Relaxed structures: Cs2SrPb2Se4

One point defect at a time was put into Cs2SrPb2Se4: Se vacancy (7-fold site); Se-on-Pb antisite; Cs interstitial. The perfect cell has 27 atoms. Its lattice was held, and the atoms relaxed.

Cs2SrPb2Se4 (C2/m), relaxed in PBEsol:
{"group": "C2/m", "cell": {"a": 18.702, "b": 4.299, "c": 8.924, "beta": 117.61}, "sites": [["Cs", "4i", 0.1187, 0, 0.5508], ["Pb", "4i", 0.1855, 0.5, 0.0321], ["Se", "4i", 0.0302, 0.5, 0.7828], ["Se", "4i", 0.1845, 0, 0.2382], ["Sr", "2a", 0, 0, 0]]}

A neutral Se vacancy (7-fold site) in Cs2SrPb2Se4 (C2/m), 27-atom cell, relaxed in r2SCAN:
26
Lattice="-4.209 0 8.0414 9.5445 -6.5359 -0.0155 9.5445 6.5359 -0.0155" pbc="T T T"
Sr -0.007 0 0.044
Pb 3.479 -1.976 0.193
Pb 12.868 0 0.183
Pb 3.479 1.976 0.193
Se 8.101 -4.254 1.718
Se 8.101 4.254 1.718
Se 11.985 -2.11 1.79
Se 11.985 2.11 1.79
Se 2.476 0 1.926
Cs 5.177 -2.303 3.62
Cs 14.864 0 3.568
Cs 5.177 2.303 3.62
Cs 9.578 -2.243 4.465
Cs -0.005 0 4.508
Cs 9.578 2.243 4.465
Se 2.754 -2.18 6.187
Se 6.763 0 6.174
Se 12.371 0 6.205
Se 2.754 2.18 6.187
Se 6.869 -4.441 6.274
Se 6.869 4.441 6.274
Pb 11.487 -2.186 7.827
Pb 11.487 2.186 7.827
Sr 5.41 -2.256 7.867
Sr 5.41 2.256 7.867
Pb 2.165 0 7.952

A neutral Se vacancy (7-fold site) in Cs2SrPb2Se4 (C2/m), 27-atom cell, relaxed in PBEsol:
26
Lattice="-4.1231 0 7.9141 9.3509 -6.4485 -0.0146 9.3509 6.4485 -0.0146" pbc="T T T"
Sr -0.01 0 0.048
Pb 3.438 -1.944 0.182
Pb 12.634 0 0.183
Pb 3.438 1.944 0.182
Se 7.937 -4.196 1.725
Se 7.937 4.196 1.725
Se 11.76 -2.103 1.787
Se 11.76 2.103 1.787
Se 2.434 0 1.934
Cs 14.571 0 3.511
Cs 5.081 -2.271 3.562
Cs 5.081 2.271 3.562
Cs 9.374 -2.212 4.396
Cs -0.02 0 4.441
Cs 9.374 2.212 4.396
Se 6.723 -4.383 6.146
Se 2.682 -2.145 6.06
Se 6.634 0 6.051
Se 12.105 0 6.077
Se 2.682 2.145 6.06
Se 6.723 4.383 6.146
Sr 5.303 -2.228 7.748
Pb 11.221 -2.155 7.712
Sr 5.303 2.228 7.748
Pb 11.221 2.155 7.712
Pb 2.123 0 7.829

A neutral Se-on-Pb antisite in Cs2SrPb2Se4 (C2/m), 27-atom cell, relaxed in r2SCAN:
27
Lattice="-4.209 0 8.0414 9.5445 -6.5359 -0.0155 9.5445 6.5359 -0.0155" pbc="T T T"
Sr 0.026 0 0.059
Pb 3.418 -2.156 0.235
Pb 12.846 0 0.248
Pb 3.418 2.156 0.235
Se 7.73 0 1.53
Se 8.123 -4.341 1.77
Se 11.985 -2.202 1.827
Se 11.985 2.202 1.827
Se 8.123 4.341 1.77
Se 2.553 0 1.887
Cs 5.3 -2.213 3.586
Cs 5.3 2.213 3.586
Cs 14.904 0 3.651
Cs 9.486 -2.177 4.442
Cs 9.486 2.177 4.442
Cs 0.038 0 4.562
Se 2.732 -2.467 6.161
Se 12.348 0 6.239
Se 2.732 2.467 6.161
Se 6.829 -4.373 6.315
Se 6.784 0 6.257
Se 6.829 4.373 6.315
Se 2.735 0 7.286
Pb 11.46 -2.079 7.935
Pb 11.46 2.079 7.935
Sr 5.301 -2.204 7.957
Sr 5.301 2.204 7.957

A neutral Se-on-Pb antisite in Cs2SrPb2Se4 (C2/m), 27-atom cell, relaxed in PBEsol:
27
Lattice="-4.1231 0 7.9141 9.3509 -6.4485 -0.0146 9.3509 6.4485 -0.0146" pbc="T T T"
Sr 0.021 0 0.041
Pb 3.386 -2.117 0.213
Pb 3.386 2.117 0.213
Pb 12.607 0 0.265
Se 7.616 0 1.613
Se 7.942 -4.289 1.759
Se 11.766 -2.198 1.833
Se 11.766 2.198 1.833
Se 7.942 4.289 1.759
Se 2.507 0 1.875
Cs 5.203 -2.174 3.527
Cs 5.203 2.174 3.527
Cs 14.628 0 3.583
Cs 9.271 -2.143 4.364
Cs 9.271 2.143 4.364
Cs 0.022 0 4.476
Se 2.657 -2.385 6.04
Se 2.657 2.385 6.04
Se 6.651 0 6.146
Se 12.089 0 6.081
Se 6.683 -4.307 6.181
Se 6.683 4.307 6.181
Se 2.664 0 7.229
Sr 5.198 -2.168 7.847
Pb 11.193 -2.049 7.789
Pb 11.193 2.049 7.789
Sr 5.198 2.168 7.847

A neutral Cs interstitial in Cs2SrPb2Se4 (C2/m), 27-atom cell, relaxed in r2SCAN:
28
Lattice="-4.209 0 8.0414 9.5445 -6.5359 -0.0155 9.5445 6.5359 -0.0155" pbc="T T T"
Sr 9.537 -2.211 0.03
Sr 9.537 2.211 0.03
Pb 12.84 0 0.299
Pb 3.34 -2.113 0.352
Pb 3.34 2.113 0.352
Se 8.188 -4.469 1.664
Se 2.161 0 1.735
Se 8.188 4.469 1.664
Se 7.938 0 1.751
Se 12.028 -2.161 1.91
Se 12.028 2.161 1.91
Cs 5.799 -2.738 3.373
Cs 5.799 2.738 3.373
Cs 14.728 0 3.579
Cs 9.57 -2.138 4.485
Cs -0.256 0 4.469
Cs 3.935 0 4.457
Cs 9.57 2.138 4.485
Se 12.236 0 6.11
Se 2.772 -2.435 6.25
Se 2.772 2.435 6.25
Se 6.891 -4.331 6.273
Se 6.759 0 6.324
Se 6.891 4.331 6.273
Pb 1.939 0 7.703
Sr 14.822 0 7.78
Pb 11.463 -2.061 7.864
Pb 11.463 2.061 7.864

A neutral Cs interstitial in Cs2SrPb2Se4 (C2/m), 27-atom cell, relaxed in PBEsol:
28
Lattice="-4.1231 0 7.9141 9.3509 -6.4485 -0.0146 9.3509 6.4485 -0.0146" pbc="T T T"
Sr 9.346 -2.179 0.037
Sr 9.346 2.179 0.037
Pb 3.296 -2.09 0.336
Pb 12.603 0 0.342
Pb 3.296 2.09 0.336
Se 8.029 -4.425 1.655
Se 2.11 0 1.717
Se 8.029 4.425 1.655
Se 7.791 0 1.767
Se 11.79 -2.159 1.93
Se 11.79 2.159 1.93
Cs 5.664 -2.716 3.299
Cs 5.664 2.716 3.299
Cs 14.479 0 3.517
Cs 9.345 -2.11 4.423
Cs -0.236 0 4.406
Cs 3.89 0 4.385
Cs 9.345 2.11 4.423
Se 11.965 0 5.961
Se 6.747 -4.263 6.136
Se 2.703 -2.379 6.133
Se 2.703 2.379 6.133
Se 6.747 4.263 6.136
Se 6.653 0 6.216
Pb 1.882 0 7.597
Sr 14.517 0 7.626
Pb 11.202 -2.026 7.737
Pb 11.202 2.026 7.737
